ZrV3Ru2B (Fd-3m)

The starting structure is that of Zr4Os2C (Fd-3m), with the Zr on one of its sites replaced by V, C replaced by B, and Os replaced by Ru.

Method
VASP relaxed the atoms and the lattice in PBE, with PBE PAW potentials (B, V_pv, Zr_sv, Ru_pv), a 520 eV cutoff, Gaussian smearing of 0.1 eV and 4×4×4 k-points along the computed cell's own vectors. The spins are collinear and spin–orbit coupling is left out, so no moment has an orbital part. An atom's moment is the part within a sphere round it, so the atoms' moments needn't add up to the cell's.

Computing times, on virtual CPUs of a shared server
Method | k-points | Work | Runs | Total CPU time
PBE (VASP) | 4×4×4 | 1 cell of 28 atoms, relaxed | 4 | 5.5 h
A total includes any relaxation, mostly from another method's geometry, and further runs for band edges, spin states, other properties or references, whose cells and meshes can differ.

The PBE formation energy is against the pure elements, each relaxed by the same method, and has no fitted corrections. In a test on known compounds, such values lay typically 0.05 eV per atom from measured enthalpies, and over 0.18 in one case of ten. It doesn't show whether the crystal is stable against other compounds.

Results
Property | Method and value
Net spin moment of the 28-atom cell | PBE gives 0.00 μB
Formation energy | PBE gives −0.087 eV/atom
Volume | PBE gives 14.30 Å³ per atom

In PBE the state given has no atom with a moment of 0.1 μB or more, and no gap or one of under 0.1 eV. Its spins started with sizes of 2.5 μB on V. The crystal was first relaxed from a start with parallel spins, and two other patterns of signs were then tried at that geometry. Both ended with much the same moments as the first. An order that wasn't tried may lie lower. The relaxation kept the symmetry of the atoms and their starting spins. Any distortions of under 0.02 Å were then averaged out.

Structure
The crystal is cubic (Fd-3m). Its 28-atom cell in POSCAR format:
ZrV3Ru2B
1.0
0 5.8494 5.8494
5.8494 0 5.8494
5.8494 5.8494 0
B V Zr Ru
4 12 4 8
Direct
0.125 0.625 0.625
0.625 0.125 0.625
0.625 0.625 0.125
0.625 0.625 0.625
0.3231 0.3231 0.6769
0.6769 0.6769 0.3231
0.3231 0.6769 0.3231
0.6769 0.3231 0.6769
0.6769 0.3231 0.3231
0.3231 0.6769 0.6769
0.9269 0.9269 0.5731
0.5731 0.5731 0.9269
0.9269 0.5731 0.9269
0.5731 0.9269 0.5731
0.5731 0.9269 0.9269
0.9269 0.5731 0.5731
0.625 0.125 0.125
0.125 0.625 0.125
0.125 0.125 0.625
0.125 0.125 0.125
0.2946 0.9018 0.9018
0.9018 0.2946 0.9018
0.9018 0.9018 0.2946
0.9018 0.9018 0.9018
0.9554 0.3482 0.3482
0.3482 0.9554 0.3482
0.3482 0.3482 0.9554
0.3482 0.3482 0.3482

Spin moments in μB, in the same order of atoms:
PBE: 0.00 0.00 0.00 0.00 0.00 0.00 0.00 0.00 0.00 0.00 0.00 0.00 0.00 0.00 0.00 0.00 0.00 0.00 0.00 0.00 0.00 0.00 0.00 0.00 0.00 0.00 0.00 0.00